Relaxed structures: ZrO2

One point defect at a time was put into ZrO2: Zr vacancy; O interstitial. The perfect cell has 24 atoms. Its lattice was held, and the atoms relaxed.

A neutral Zr vacancy in ZrO2 (P42/mnm), 24-atom cell, spin-polarized, relaxed in PBE (VASP):
23
Lattice="-4.9028 4.9028 0 -4.9028 -4.9028 0 4.9028 0 6.5325" pbc="T T T"
O -6.382 1.509 0.007
O -3.267 3.28 0.066
Zr -2.609 -2.657 1.56
O -5.842 -0.962 1.633
O -3.949 0.991 1.584
Zr -2.379 2.364 1.728
O -4.151 -3.887 1.75
O -1.361 -0.996 1.998
O -3.416 -1.473 3.134
Zr 0.016 -0.084 3.22
O -1.577 -3.461 3.277
Zr -4.926 0.077 3.308
O -3.333 3.455 3.253
O -1.492 1.467 3.391
O -3.547 0.992 4.525
Zr -2.536 -2.372 4.801
O -0.753 3.875 4.776
O -0.964 -0.999 4.941
O 0.931 0.954 4.895
Zr -2.298 2.65 4.969
O -1.644 -3.286 6.463
O 1.474 -1.517 6.52
Zr -0.005 -0.006 6.53

A neutral O interstitial in ZrO2 (P42/mnm), 24-atom cell, relaxed in PBE (VASP):
25
Lattice="-4.9028 4.9028 0 -4.9028 -4.9028 0 4.9028 0 6.5325" pbc="T T T"
Zr -4.897 -4.866 0.035
Zr -4.974 -0.036 0.036
O -6.46 1.44 0.032
O -1.553 1.46 0.013
O -3.452 3.371 0.001
O -4.098 -2.008 0.381
O -4.004 0.91 1.642
Zr -2.527 2.45 1.615
O -3.876 -4.131 1.716
Zr -2.437 -2.476 1.678
O -0.924 -1.02 1.653
O -6.035 -0.887 1.713
O -1.474 1.449 3.18
O -1.533 -3.408 3.31
O -3.427 -1.517 3.252
Zr 0.026 -0.107 3.293
Zr -4.952 -0.037 3.291
O -3.433 3.278 3.343
Zr -2.323 2.282 4.815
Zr -2.533 -2.472 4.91
O -1.017 -0.968 4.93
O -3.928 0.89 4.9
O 0.836 0.988 4.904
O -0.907 3.879 4.912
O 1.869 -1.14 6.314
